Relaxed structures: Ba2CaWO6

Biaxial strain was applied to Ba2CaWO6 in the (110) plane. Positive strain is tensile. The atoms and the rest of the lattice relaxed, so that the only stress is the imposed one.

Ba2CaWO6 (I4/m), -1.2% biaxial strain in the (110) plane, relaxed in PBEsol (VASP):
{"group": "C2/m", "cell": {"a": 8.225, "b": 8.328, "c": 5.865, "beta": 134.35}, "sites": [["Ba", "4h", 0, 0.2509, 0.5], ["Ca", "2a", 0, 0, 0], ["O", "4g", 0, 0.2692, 0], ["O", "4i", 0.192, 0.5, 0.9235], ["O", "4i", 0.2352, 0, 0.5442], ["W", "2b", 0, 0.5, 0]]}

Ba2CaWO6 (I4/m), -1.2% biaxial strain in the (110) plane, relaxed in PBE (SIESTA):
{"group": "C2/m", "cell": {"a": 8.346, "b": 8.41, "c": 5.953, "beta": 134.38}, "sites": [["Ba", "4h", 0, 0.2509, 0.5], ["Ca", "2a", 0, 0, 0], ["O", "4g", 0, 0.2697, 0], ["O", "4i", 0.1999, 0.5, 0.94], ["O", "4i", 0.2434, 0, 0.5447], ["W", "2b", 0, 0.5, 0]]}

Ba2CaWO6 (I4/m), +1.2% biaxial strain in the (110) plane, relaxed in PBEsol (VASP):
{"group": "C2/m", "cell": {"a": 8.264, "b": 8.531, "c": 5.892, "beta": 134.36}, "sites": [["Ba", "4h", 0, 0.251, 0.5], ["Ca", "2a", 0, 0, 0], ["O", "4g", 0, 0.2721, 0], ["O", "4i", 0.1883, 0.5, 0.9179], ["O", "4i", 0.2333, 0, 0.5463], ["W", "2b", 0, 0.5, 0]]}

Ba2CaWO6 (I4/m), +1.2% biaxial strain in the (110) plane, relaxed in PBE (SIESTA):
{"group": "C2/m", "cell": {"a": 8.388, "b": 8.614, "c": 5.981, "beta": 134.39}, "sites": [["Ba", "4h", 0, 0.2509, 0.5], ["Ca", "2a", 0, 0, 0], ["O", "4g", 0, 0.2725, 0], ["O", "4i", 0.196, 0.5, 0.9339], ["O", "4i", 0.2413, 0, 0.5467], ["W", "2b", 0, 0.5, 0]]}

Ba2CaWO6 (I4/m), +2.4% biaxial strain in the (110) plane, relaxed in PBEsol (VASP):
{"group": "C2/m", "cell": {"a": 8.206, "b": 8.632, "c": 5.898, "beta": 133.73}, "sites": [["Ba", "4h", 0, 0.2519, 0.5], ["Ca", "2a", 0, 0, 0], ["O", "4g", 0, 0.2736, 0], ["O", "4i", 0.1864, 0.5, 0.9127], ["O", "4i", 0.2338, 0, 0.5502], ["W", "2b", 0, 0.5, 0]]}

Ba2CaWO6 (I4/m), +2.4% biaxial strain in the (110) plane, relaxed in PBE (SIESTA):
{"group": "C2/m", "cell": {"a": 8.333, "b": 8.716, "c": 5.991, "beta": 133.79}, "sites": [["Ba", "4h", 0, 0.2519, 0.5], ["Ca", "2a", 0, 0, 0], ["O", "4g", 0, 0.2739, 0], ["O", "4i", 0.1935, 0.5, 0.9278], ["O", "4i", 0.2411, 0, 0.5505], ["W", "2b", 0, 0.5, 0]]}

Ba2CaWO6 (I4/m), +2.4% biaxial strain in the (110) plane, other dimensions held, relaxed in PBEsol (VASP):
{"group": "C2/m", "cell": {"a": 8.325, "b": 8.632, "c": 5.957, "beta": 134.32}, "sites": [["Ba", "4h", 0, 0.2509, 0.5], ["Ca", "2a", 0, 0, 0], ["O", "4g", 0, 0.2736, 0], ["O", "4i", 0.188, 0.5, 0.9191], ["O", "4i", 0.2349, 0, 0.5494], ["W", "2b", 0, 0.5, 0]]}

Ba2CaWO6 (I4/m), +2.4% biaxial strain in the (110) plane, other dimensions held, relaxed in PBE (SIESTA):
{"group": "C2/m", "cell": {"a": 8.448, "b": 8.716, "c": 6.045, "beta": 134.32}, "sites": [["Ba", "4h", 0, 0.249, 0.5], ["Ca", "2a", 0, 0, 0], ["O", "4g", 0, 0.274, 0], ["O", "4i", 0.1929, 0.5, 0.4502], ["O", "4i", 0.2391, 0, 0.9344], ["W", "2b", 0, 0.5, 0]]}
